Relaxed structures: BaMg6Al2

In BaMg6Al2, every Ba atom was replaced by Sr or La. Each began in the structure of BaMg6Al2, and the atoms and the lattice relaxed within its symmetry.

BaMg6Al2 (P4/mmm), relaxed in r2SCAN (VASP):
{"group": "P4/mmm", "cell": {"a": 4.803, "c": 9.763}, "sites": [["Al", "2h", 0.5, 0.5, 0.1371], ["Ba", "1a", 0, 0, 0], ["Mg", "1b", 0, 0, 0.5], ["Mg", "1d", 0.5, 0.5, 0.5], ["Mg", "4i", 0, 0.5, 0.2956]]}

BaMg6Al2 (P4/mmm), relaxed in PBEsol (VASP):
{"group": "P4/mmm", "cell": {"a": 4.718, "c": 9.994}, "sites": [["Al", "2h", 0.5, 0.5, 0.1319], ["Ba", "1a", 0, 0, 0], ["Mg", "1b", 0, 0, 0.5], ["Mg", "1d", 0.5, 0.5, 0.5], ["Mg", "4i", 0, 0.5, 0.2919]]}

BaMg6Al2 (P4/mmm), relaxed in PBEsol+D3(BJ) (GPAW):
{"group": "P4/mmm", "cell": {"a": 4.675, "c": 9.688}, "sites": [["Al", "2h", 0.5, 0.5, 0.1343], ["Ba", "1a", 0, 0, 0], ["Mg", "1b", 0, 0, 0.5], ["Mg", "1d", 0.5, 0.5, 0.5], ["Mg", "4i", 0, 0.5, 0.2939]]}

BaMg6Al2 (P4/mmm), relaxed in revTPSS (VASP):
{"group": "P4/mmm", "cell": {"a": 4.757, "c": 9.901}, "sites": [["Al", "2h", 0.5, 0.5, 0.1334], ["Ba", "1a", 0, 0, 0], ["Mg", "1b", 0, 0, 0.5], ["Mg", "1d", 0.5, 0.5, 0.5], ["Mg", "4i", 0, 0.5, 0.2925]]}

BaMg6Al2 (P4/mmm), relaxed in OFR2 (VASP):
{"group": "P4/mmm", "cell": {"a": 4.749, "c": 9.775}, "sites": [["Al", "2h", 0.5, 0.5, 0.1363], ["Ba", "1a", 0, 0, 0], ["Mg", "1b", 0, 0, 0.5], ["Mg", "1d", 0.5, 0.5, 0.5], ["Mg", "4i", 0, 0.5, 0.2957]]}

BaMg6Al2 (P4/mmm), relaxed in HSE06 (VASP):
{"group": "P4/mmm", "cell": {"a": 4.766, "c": 10.007}, "sites": [["Al", "2h", 0.5, 0.5, 0.1353], ["Ba", "1a", 0, 0, 0], ["Mg", "1b", 0, 0, 0.5], ["Mg", "1d", 0.5, 0.5, 0.5], ["Mg", "4i", 0, 0.5, 0.291]]}

SrMg6Al2 (P4/mmm), relaxed in r2SCAN (VASP):
{"group": "P4/mmm", "cell": {"a": 4.603, "c": 10.307}, "sites": [["Al", "2h", 0.5, 0.5, 0.1255], ["Mg", "1b", 0, 0, 0.5], ["Mg", "1d", 0.5, 0.5, 0.5], ["Mg", "4i", 0, 0.5, 0.2881], ["Sr", "1a", 0, 0, 0]]}

SrMg6Al2 (P4/mmm), relaxed in PBEsol (VASP):
{"group": "P4/mmm", "cell": {"a": 4.572, "c": 10.338}, "sites": [["Al", "2h", 0.5, 0.5, 0.1243], ["Mg", "1b", 0, 0, 0.5], ["Mg", "1d", 0.5, 0.5, 0.5], ["Mg", "4i", 0, 0.5, 0.287], ["Sr", "1a", 0, 0, 0]]}

SrMg6Al2 (P4/mmm), relaxed in PBEsol+D3(BJ) (GPAW):
{"group": "P4/mmm", "cell": {"a": 4.501, "c": 10.162}, "sites": [["Al", "2h", 0.5, 0.5, 0.1255], ["Mg", "1b", 0, 0, 0.5], ["Mg", "1d", 0.5, 0.5, 0.5], ["Mg", "4i", 0, 0.5, 0.2891], ["Sr", "1a", 0, 0, 0]]}

SrMg6Al2 (P4/mmm), relaxed in revTPSS (VASP):
{"group": "P4/mmm", "cell": {"a": 4.589, "c": 10.347}, "sites": [["Al", "2h", 0.5, 0.5, 0.1245], ["Mg", "1b", 0, 0, 0.5], ["Mg", "1d", 0.5, 0.5, 0.5], ["Mg", "4i", 0, 0.5, 0.2871], ["Sr", "1a", 0, 0, 0]]}

SrMg6Al2 (P4/mmm), relaxed in OFR2 (VASP):
{"group": "P4/mmm", "cell": {"a": 4.563, "c": 10.274}, "sites": [["Al", "2h", 0.5, 0.5, 0.1255], ["Mg", "1b", 0, 0, 0.5], ["Mg", "1d", 0.5, 0.5, 0.5], ["Mg", "4i", 0, 0.5, 0.2885], ["Sr", "1a", 0, 0, 0]]}

LaMg6Al2 (P4/mmm), relaxed in r2SCAN (VASP):
{"group": "P4/mmm", "cell": {"a": 4.545, "c": 10.174}, "sites": [["Al", "2h", 0.5, 0.5, 0.1241], ["La", "1a", 0, 0, 0], ["Mg", "1b", 0, 0, 0.5], ["Mg", "1d", 0.5, 0.5, 0.5], ["Mg", "4i", 0, 0.5, 0.2858]]}

LaMg6Al2 (P4/mmm), relaxed in PBEsol (VASP):
{"group": "P4/mmm", "cell": {"a": 4.509, "c": 10.214}, "sites": [["Al", "2h", 0.5, 0.5, 0.1229], ["La", "1a", 0, 0, 0], ["Mg", "1b", 0, 0, 0.5], ["Mg", "1d", 0.5, 0.5, 0.5], ["Mg", "4i", 0, 0.5, 0.2842]]}

LaMg6Al2 (P4/mmm), relaxed in PBEsol+D3(BJ) (GPAW):
{"group": "P4/mmm", "cell": {"a": 4.427, "c": 10.105}, "sites": [["Al", "2h", 0.5, 0.5, 0.123], ["La", "1a", 0, 0, 0], ["Mg", "1b", 0, 0, 0.5], ["Mg", "1d", 0.5, 0.5, 0.5], ["Mg", "4i", 0, 0.5, 0.2857]]}

LaMg6Al2 (P4/mmm), relaxed in revTPSS (VASP):
{"group": "P4/mmm", "cell": {"a": 4.521, "c": 10.225}, "sites": [["Al", "2h", 0.5, 0.5, 0.123], ["La", "1a", 0, 0, 0], ["Mg", "1b", 0, 0, 0.5], ["Mg", "1d", 0.5, 0.5, 0.5], ["Mg", "4i", 0, 0.5, 0.2843]]}

LaMg6Al2 (P4/mmm), relaxed in OFR2 (VASP):
{"group": "P4/mmm", "cell": {"a": 4.504, "c": 10.144}, "sites": [["Al", "2h", 0.5, 0.5, 0.1239], ["La", "1a", 0, 0, 0], ["Mg", "1b", 0, 0, 0.5], ["Mg", "1d", 0.5, 0.5, 0.5], ["Mg", "4i", 0, 0.5, 0.2864]]}

LaMg6Al2 (P4/mmm), relaxed in HSE06 (VASP):
{"group": "P4/mmm", "cell": {"a": 4.545, "c": 10.207}, "sites": [["Al", "2h", 0.5, 0.5, 0.124], ["La", "1a", 0, 0, 0], ["Mg", "1b", 0, 0, 0.5], ["Mg", "1d", 0.5, 0.5, 0.5], ["Mg", "4i", 0, 0.5, 0.2842]]}
